Relaxed structures: Pd3In2Sb

The outermost plane of In on both faces of a (110) film of Pd3In2Sb was replaced by Ga, Cd or Tl. The film has 24 atoms in its cell. They relaxed, at the in-plane lattice that an earlier step gave it.

A (110) film of Pd3In2Sb, about 12 Å thick (on the ordered crystal's own axes), relaxed in PBEsol:
24
Lattice="5.5389 0 0 0 7.0347 0 0 0 23.2606" pbc="T T F"
Sb 4.154 2.657 6.433
Pd 0.007 0.446 6.685
Pd 2.762 0.446 6.685
In 1.385 5.193 6.798
Pd 2.784 3.63 8.497
Pd 5.524 3.63 8.497
In 4.154 6.08 8.519
In 1.385 1.306 8.786
In 4.154 2.323 10.529
Sb 1.385 4.681 10.518
Pd 0.009 7 10.716
Pd 2.761 7 10.716
Pd 2.778 3.604 12.545
Pd 5.53 3.604 12.545
In 1.385 1.246 12.732
Sb 4.154 5.923 12.742
In 4.154 2.263 14.475
In 1.385 4.524 14.742
Pd 0.015 6.974 14.763
Pd 2.755 6.974 14.763
In 4.154 5.411 16.463
Pd 2.776 3.123 16.575
Pd 5.532 3.123 16.575
Sb 1.385 0.913 16.828

A (110) film of Pd3In2Sb, about 12 Å thick (on the ordered crystal's own axes), relaxed in r2SCAN:
24
Lattice="5.5389 0 0 0 7.0347 0 0 0 23.2606" pbc="T T F"
Sb 4.154 2.645 6.343
Pd 0.007 0.391 6.592
Pd 2.762 0.391 6.592
In 1.385 5.113 6.668
Pd 2.786 3.61 8.442
Pd 5.523 3.61 8.442
In 4.154 6.08 8.478
In 1.385 1.261 8.707
In 4.154 2.344 10.523
Sb 1.385 4.652 10.485
Pd 0.005 7.003 10.688
Pd 2.765 7.003 10.688
Pd 2.774 3.601 12.572
Pd 5.534 3.601 12.572
In 1.385 1.225 12.738
Sb 4.154 5.952 12.776
In 4.154 2.308 14.553
In 1.385 4.524 14.783
Pd 0.016 6.994 14.818
Pd 2.753 6.994 14.818
In 4.154 5.491 16.593
Pd 2.777 3.178 16.668
Pd 5.532 3.178 16.668
Sb 1.385 0.924 16.918

A (110) film of Pd3In2Sb, about 12 Å thick (on the ordered crystal's own axes), with Ga for the outermost In, relaxed in PBEsol:
24
Lattice="5.5389 0 0 0 7.0347 0 0 0 23.3963" pbc="T T F"
Sb 4.154 2.466 6.589
Pd 0.016 0.258 6.796
Pd 2.754 0.258 6.796
Ga 1.385 5.266 7.189
Pd 2.773 3.656 8.515
Pd 5.536 3.656 8.515
In 4.154 6.046 8.695
In 1.385 1.318 8.833
In 4.154 2.326 10.527
Sb 1.385 4.704 10.589
Pd 0.02 0.005 10.825
Pd 2.749 0.005 10.825
Pd 2.79 3.564 12.571
Pd 5.519 3.564 12.571
Sb 4.154 5.9 12.807
In 1.385 1.244 12.87
In 4.154 2.251 14.564
In 1.385 4.558 14.701
Pd 0.003 6.948 14.882
Pd 2.766 6.948 14.882
Ga 4.154 5.338 16.207
Pd 2.785 3.311 16.6
Pd 5.523 3.311 16.6
Sb 1.385 1.103 16.807

A (110) film of Pd3In2Sb, about 12 Å thick (on the ordered crystal's own axes), with Ga for the outermost In, relaxed in r2SCAN:
24
Lattice="5.5389 0 0 0 7.0347 0 0 0 23.3963" pbc="T T F"
Sb 4.154 2.467 6.483
Pd 0.014 0.221 6.714
Pd 2.755 0.221 6.714
Ga 1.385 5.214 7.082
Pd 2.774 3.63 8.452
Pd 5.535 3.63 8.452
In 4.154 6.042 8.65
In 1.385 1.274 8.768
In 4.154 2.346 10.525
Sb 1.385 4.674 10.549
Pd 0.015 0.002 10.799
Pd 2.754 0.002 10.799
Pd 2.785 3.567 12.597
Pd 5.523 3.567 12.597
Sb 4.154 5.93 12.847
In 1.385 1.223 12.871
In 4.154 2.296 14.628
In 1.385 4.562 14.746
Pd 0.004 6.974 14.945
Pd 2.765 6.974 14.945
Ga 4.154 5.39 16.314
Pd 2.784 3.348 16.682
Pd 5.525 3.348 16.682
Sb 1.385 1.102 16.913

A (110) film of Pd3In2Sb, about 12 Å thick (on the ordered crystal's own axes), with Cd for the outermost In, relaxed in PBEsol:
24
Lattice="5.5389 0 0 0 7.0347 0 0 0 23.3963" pbc="T T F"
Sb 4.154 2.505 6.555
Pd 0.012 0.319 6.75
Pd 2.757 0.319 6.75
Cd 1.385 5.036 6.823
Pd 2.79 3.514 8.587
Pd 5.518 3.514 8.587
In 4.154 5.974 8.591
In 1.385 1.194 8.827
Sb 1.385 4.64 10.547
In 4.154 2.27 10.643
Pd 0.012 6.944 10.8
Pd 2.757 6.944 10.8
Pd 2.781 3.66 12.596
Pd 5.527 3.66 12.596
In 1.385 1.3 12.753
Sb 4.154 5.964 12.849
In 4.154 2.375 14.569
Pd 0.021 0.056 14.809
Pd 2.749 0.056 14.809
In 1.385 4.63 14.805
Pd 2.782 3.251 16.647
Pd 5.527 3.251 16.647
Cd 4.154 5.568 16.573
Sb 1.385 1.065 16.841

A (110) film of Pd3In2Sb, about 12 Å thick (on the ordered crystal's own axes), with Cd for the outermost In, relaxed in r2SCAN:
24
Lattice="5.5389 0 0 0 7.0347 0 0 0 23.3963" pbc="T T F"
Sb 4.154 2.464 6.488
Pd 0.012 0.245 6.668
Pd 2.758 0.245 6.668
Cd 1.385 4.937 6.693
Pd 2.791 3.479 8.546
Pd 5.518 3.479 8.546
In 4.154 5.953 8.559
In 1.385 1.144 8.752
Sb 1.385 4.604 10.524
In 4.154 2.278 10.646
Pd 0.013 6.938 10.773
Pd 2.757 6.938 10.773
Pd 2.782 3.666 12.623
Pd 5.526 3.666 12.623
In 1.385 1.291 12.75
Sb 4.154 5.999 12.873
In 4.154 2.425 14.644
In 1.385 4.65 14.838
Pd 0.021 0.09 14.85
Pd 2.748 0.09 14.85
Pd 2.781 3.324 16.728
Pd 5.527 3.324 16.728
Cd 4.154 5.667 16.703
Sb 1.385 1.106 16.908

A (110) film of Pd3In2Sb, about 12 Å thick (on the ordered crystal's own axes), with Tl for the outermost In, relaxed in PBEsol:
24
Lattice="5.5389 0 0 0 7.0347 0 0 0 23.3963" pbc="T T F"
Sb 4.154 2.498 6.583
Tl 1.385 4.951 6.625
Pd 0.007 0.295 6.706
Pd 2.763 0.295 6.706
Pd 2.792 3.564 8.618
Pd 5.516 3.564 8.618
In 4.154 6.024 8.604
In 1.385 1.227 8.782
In 4.154 2.287 10.644
Sb 1.385 4.663 10.58
Pd 0.012 6.98 10.775
Pd 2.757 6.98 10.775
Pd 2.782 3.624 12.621
Pd 5.526 3.624 12.621
In 1.385 1.282 12.752
Sb 4.154 5.941 12.817
In 4.154 2.343 14.614
Pd 0.023 0.005 14.778
Pd 2.747 0.005 14.778
In 1.385 4.58 14.792
Pd 2.776 3.274 16.69
Pd 5.532 3.274 16.69
Sb 1.385 1.071 16.814
Tl 4.154 5.653 16.771

A (110) film of Pd3In2Sb, about 12 Å thick (on the ordered crystal's own axes), with Tl for the outermost In, relaxed in r2SCAN:
24
Lattice="5.5389 0 0 0 7.0347 0 0 0 23.3963" pbc="T T F"
Sb 4.154 2.465 6.488
Tl 1.385 4.849 6.454
Pd 0.008 0.235 6.639
Pd 2.762 0.235 6.639
Pd 2.794 3.536 8.555
Pd 5.515 3.536 8.555
In 4.154 6.013 8.578
In 1.385 1.178 8.723
Sb 1.385 4.633 10.536
In 4.154 2.303 10.63
Pd 0.009 6.982 10.762
Pd 2.76 6.982 10.762
Pd 2.778 3.622 12.634
Pd 5.53 3.622 12.634
In 1.385 1.266 12.766
Sb 4.154 5.971 12.86
In 4.154 2.391 14.673
Pd 0.024 0.033 14.841
Pd 2.745 0.033 14.841
In 1.385 4.591 14.818
Pd 2.777 3.334 16.758
Pd 5.531 3.334 16.758
Sb 1.385 1.104 16.908
Tl 4.154 5.755 16.943
